Relaxed structures: NbW

In NbW, every W atom was replaced by Mo or Ta. Each began in the structure of NbW, and the atoms and the lattice relaxed within its symmetry.

NbTa (Cmmm), relaxed in PBE:
{"group": "Cmmm", "cell": {"a": 3.315, "b": 4.695, "c": 4.687}, "sites": [["Nb", "2a", 0, 0, 0], ["Ta", "2c", 0, 0.5, 0.5]]}

NbTa (Cmmm), held on the lattice of NbW, relaxed in PBE:
{"group": "Cmmm", "cell": {"a": 3.239, "b": 4.562, "c": 4.588}, "sites": [["Nb", "2a", 0, 0, 0], ["Ta", "2c", 0, 0.5, 0.5]]}
